Relaxed structures: Y5Ge2O12

In Y5Ge2O12, every Ge atom was replaced by Si or Pb. Each began in the structure of Y5Ge2O12, and the atoms and the lattice relaxed within its symmetry.

Y5Ge2O12 (C2/m), relaxed in SOGGA (VASP):
{"group": "C2/m", "cell": {"a": 12.166, "b": 5.697, "c": 7.152, "beta": 107.13}, "sites": [["Ge", "4h", 0, 0.2446, 0.5], ["O", "4i", 0, 0, 0.6801], ["O", "4i", 0.0004, 0.5, 0.3187], ["O", "8j", 0.1531, 0.2494, 0.0753], ["O", "8j", 0.1605, 0.2601, 0.581], ["Y", "2a", 0, 0, 0], ["Y", "4i", 0.1941, 0.5, 0.3366], ["Y", "4i", 0.195, 0.5, 0.8571]]}

Y5Si2O12 (C2/m), relaxed in HSE06 (our DFT code):
{"group": "C2/m", "cell": {"a": 12.004, "b": 5.576, "c": 7.183, "beta": 107.21}, "sites": [["O", "4i", 0.0006, 0.5, 0.3327], ["O", "4i", 0.0007, 0, 0.6661], ["O", "8j", 0.152, 0.2564, 0.5748], ["O", "8j", 0.1538, 0.2497, 0.0789], ["Si", "4h", 0, 0.2464, 0.5], ["Y", "2a", 0, 0, 0], ["Y", "4i", 0.1913, 0.5, 0.8566], ["Y", "4i", 0.1938, 0.5, 0.3365]]}

Y5Pb2O12 (C2/m), unstable to distortion according to a learned potential, relaxed in SOGGA (VASP):
{"group": "C2/m", "cell": {"a": 12.485, "b": 6.066, "c": 7.342, "beta": 107.87}, "sites": [["O", "4i", 0.0011, 0.5, 0.2884], ["O", "4i", 0.0043, 0, 0.298], ["O", "8j", 0.1534, 0.2501, 0.0701], ["O", "8j", 0.1772, 0.2738, 0.597], ["Pb", "4h", 0, 0.2466, 0.5], ["Y", "2a", 0, 0, 0], ["Y", "4i", 0.1944, 0.5, 0.3315], ["Y", "4i", 0.2027, 0.5, 0.866]]}

Y5Pb2O12 (C2/m), unstable to distortion according to a learned potential, relaxed in HSE06 (our DFT code):
{"group": "C2/m", "cell": {"a": 12.541, "b": 6.094, "c": 7.358, "beta": 107.73}, "sites": [["O", "4i", 0.0014, 0.5, 0.2952], ["O", "4i", 0.0027, 0, 0.3001], ["O", "8j", 0.1538, 0.2502, 0.0718], ["O", "8j", 0.1748, 0.2727, 0.5951], ["Pb", "4h", 0, 0.2455, 0.5], ["Y", "2a", 0, 0, 0], ["Y", "4i", 0.1942, 0.5, 0.331], ["Y", "4i", 0.2017, 0.5, 0.8658]]}

Y5Pb2O12 (C2/m), held on the lattice of Y5Ge2O12, relaxed in r2SCAN (our DFT code):
{"group": "C2/m", "cell": {"a": 12.234, "b": 5.726, "c": 7.202, "beta": 107.12}, "sites": [["O", "4i", 0.001, 0.5, 0.722], ["O", "4i", 0.0155, 0, 0.3013], ["O", "8j", 0.1513, 0.251, 0.0675], ["O", "8j", 0.1762, 0.2706, 0.5975], ["Pb", "4h", 0, 0.2479, 0.5], ["Y", "2a", 0, 0, 0], ["Y", "4i", 0.192, 0.5, 0.3284], ["Y", "4i", 0.2021, 0.5, 0.8659]]}

Y5Pb2O12 (C2/m), held on the lattice of Y5Ge2O12, relaxed in PBEsol (our DFT code):
{"group": "C2/m", "cell": {"a": 12.186, "b": 5.71, "c": 7.168, "beta": 107.14}, "sites": [["O", "4i", 0.0015, 0.5, 0.7253], ["O", "4i", 0.0205, 0, 0.303], ["O", "8j", 0.1509, 0.2511, 0.0663], ["O", "8j", 0.1775, 0.2717, 0.599], ["Pb", "4h", 0, 0.2484, 0.5], ["Y", "2a", 0, 0, 0], ["Y", "4i", 0.1918, 0.5, 0.3281], ["Y", "4i", 0.2032, 0.5, 0.8666]]}

Y5Pb2O12 (C2/m), held on the lattice of Y5Ge2O12, relaxed in HSE06 (our DFT code):
{"group": "C2/m", "cell": {"a": 12.22, "b": 5.704, "c": 7.197, "beta": 107.09}, "sites": [["O", "4i", 0.0006, 0.5, 0.719], ["O", "4i", 0.0121, 0, 0.3001], ["O", "8j", 0.1517, 0.2512, 0.0683], ["O", "8j", 0.1757, 0.2706, 0.5968], ["Pb", "4h", 0, 0.2475, 0.5], ["Y", "2a", 0, 0, 0], ["Y", "4i", 0.1925, 0.5, 0.3297], ["Y", "4i", 0.2013, 0.5, 0.8651]]}
